Ca2MnP2 (Cm)

The starting structure is that of Ca2CdAs2 (Cm), with Cd replaced by Mn, and As replaced by P.

VASP relaxed the atoms and the lattice in PBE, with PBE PAW potentials (P, Ca_pv, Mn_pv), a 520 eV cutoff, Gaussian smearing of 0.1 eV and 6×6×2 k-points along the computed cell's own vectors. The spins are collinear and spin–orbit coupling is left out, so no moment has an orbital part. An atom's moment is the part within a sphere round it, so the atoms' moments needn't add up to the cell's. In a test, such moments on V to Ni lay typically 0.2 to 0.4 μB from measured ordered moments. In a test, a search of spin orders like the one below ended with antiparallel spins for three in four known antiferromagnets, and with parallel ones for seven in eight ferromagnets.

Computing times, on virtual CPUs of a shared Intel Xeon server
Method | k-points | Work | Runs | Total CPU time
PBE (VASP) | 6×6×2 | 1 cell of 25 atoms, relaxed | 8 | 18 h
A total includes any relaxation, mostly from another method's geometry, and further runs for band edges, spin states, other properties or references, whose cells and meshes can differ.

The PBE formation energy is against the pure elements, each relaxed by the same method, and has no fitted corrections. In a test on known compounds, such values lay typically 0.05 eV per atom from measured enthalpies, and over 0.18 in one case of ten. It doesn't show whether the crystal is stable against other compounds.

The crystal is monoclinic (Cm). Its 25-atom cell in fractional coordinates:
a, b, c = 4.147, 10.516, 13.609 Å; α, β, γ = 109.13°, 90°, 101.37°
P 0.0129 0.0259 0.1921
P 0.9766 0.9533 0.6534
P 0.8781 0.7561 0.9169
P 0.6905 0.3811 0.2937
P 0.6818 0.3637 0.7844
P 0.5868 0.1736 0.4801
P 0.5547 0.1094 0.976
P 0.3827 0.7655 0.38
P 0.2772 0.5543 0.61
P 0.2622 0.5245 0.0558
Ca 0.9808 0.9615 0.3807
Ca 0.8347 0.6695 0.5002
Ca 0.8041 0.6082 0.2261
Ca 0.4376 0.8753 0.7808
Ca 0.4118 0.8236 0.0798
Ca 0.2814 0.5628 0.8171
Ca 0.1697 0.3393 0.4175
Ca 0.1448 0.2896 0.1437
Ca 0.117 0.2339 0.8829
Ca 0.1086 0.2172 0.6355
Mn 0.9978 0.9956 0.0033
Mn 0.7705 0.541 0.9671
Mn 0.7145 0.4291 0.6217
Mn 0.569 0.1379 0.2757
Mn 0.4734 0.9469 0.5508

Spin moments in μB, in the same order of atoms:
PBE: 0.00 0.02 0.01 0.02 0.00 0.00 −0.01 0.03 −0.02 0.01 0.04 0.00 0.08 0.02 0.00 −0.01 0.03 0.01 −0.03 0.03 −3.65 3.79 −3.88 3.85 3.96

Property | Method and value
Net spin moment of the 25-atom cell | PBE gives 5.00 μB
Formation energy | PBE gives −0.891 eV/atom
Volume | PBE gives 21.94 Å³ per atom

In PBE the state given has antiparallel spins that don't cancel, and a gap at the computed k-points. Its spins started with sizes of 4 μB on Mn. The crystal was first relaxed from a start with parallel spins, and two other patterns of signs were then tried at that geometry. The lower lay 106 meV per atom of Mn below the first state, so it was relaxed in its turn and is the one given. The first had parallel spins, with a net moment of 24.18 μB for this cell. An order that wasn't tried may lie lower. The relaxation kept the symmetry of the atoms and their starting spins. Any distortions of under 0.02 Å were then averaged out.